Computed properties of Sc4In3N7 (R-3m)

The starting structure is that of ScN (Fm-3m), with 3/7 of the Sc replaced by In in one ordered arrangement.

How was it computed?
We optimised the atoms and lattice with plane-wave PBE in VASP, keeping the symmetry. For comparison we relaxed it with the machine-learned potential MACE-MPA-0.

Computing times, on virtual CPUs of a shared server
Method | k-points | One run
PBE (VASP) | 8×8×8 | 3.3 min on 6 CPUs
r2SCAN (VASP) | 8×8×8 | 21 min on 8 CPUs
MACE-MPA-0 | n/a | under 1 s on 1 CPU
One run is the wall time to compute the 14-atom cell from scratch, at fixed geometry with those k-points, plus any analysis of its bands, orbitals and charges, which differs between methods.

Where are the atoms?
The crystal is trigonal (R-3m). Its primitive cell in extended XYZ format, in Å:
14
Lattice="-3.257 0 0 1.6285 -2.8207 0 1.6285 0.9402 18.5437" pbc="T T T"
N -1.629 -0.94 5.133
N 0 -1.88 2.588
N 0 0 0
N 0 0 15.955
N 1.629 -0.94 13.41
N 0 -1.88 10.65
N 0 0 7.894
Sc 0 0 3.888
Sc -1.629 -0.94 1.294
Sc 1.629 -0.94 17.25
Sc 0 -1.88 14.656
In 0 -1.88 6.52
In 0 0 12.024
In 1.629 -0.94 9.272

Sc has 6 N at 2.26 to 2.29 Å; In has 6 N at 2.33 to 2.34 Å.

What is known of its stability?
At 0 K, MACE-MPA-0 finds no imaginary vibration in a supercell of 56 atoms.

What does the calculation predict?
Property | PBE | MACE-MPA-0
Formation energy (eV/atom) | −0.946 | −0.984
Bulk modulus (GPa) | n/a | 173